Crystal record: Re3Al (Cmcm)

Re3Al was modelled from Re3B (Cmcm) by replacing B by Al.

The geometry is from r2SCAN (VASP, 520 eV cutoff) under symmetry constraints.

Computing times, on virtual CPUs of a shared Intel Xeon server
Method | k-points | One run
r2SCAN (VASP) | 12×12×5 | not given
r2SCAN (GPAW) | 12×12×5 | 5.6 min on 8 CPUs
SCAN (VASP) | 12×12×5 | not given
One run is the wall time to compute the 8-atom cell from scratch, at fixed geometry with those k-points, plus any analysis of its bands, orbitals and charges, which differs between methods.

The density of states is a broadened average over interpolated bands, and can be 20% or more from the value at the Fermi level itself.

The crystal is orthorhombic (Cmcm). Its primitive cell in extended XYZ format, in Å:
8
Lattice="4.837 2.9688 0 -5.6687 -0.2768 0 0 0 7.5773" pbc="T T T"
Al 2.247 2.169 5.683
Al -3.078 0.523 1.894
Re -4.47 0.094 7.261
Re 3.638 2.598 0.317
Re 0.017 1.48 1.894
Re -0.848 1.212 5.683
Re -4.47 0.094 4.105
Re 3.638 2.598 3.472

Method | Formation energy (eV/atom) | Volume per atom (Å³) | Density of states at E_F (states/eV per atom)
r2SCAN | −0.005 | 14.67 | 0.68

It has no band gap in r2SCAN, and the states at the Fermi level are mainly Re d. The machine-learned potential SevenNet-l3i5 has no result, as it relaxes the crystal to another structure.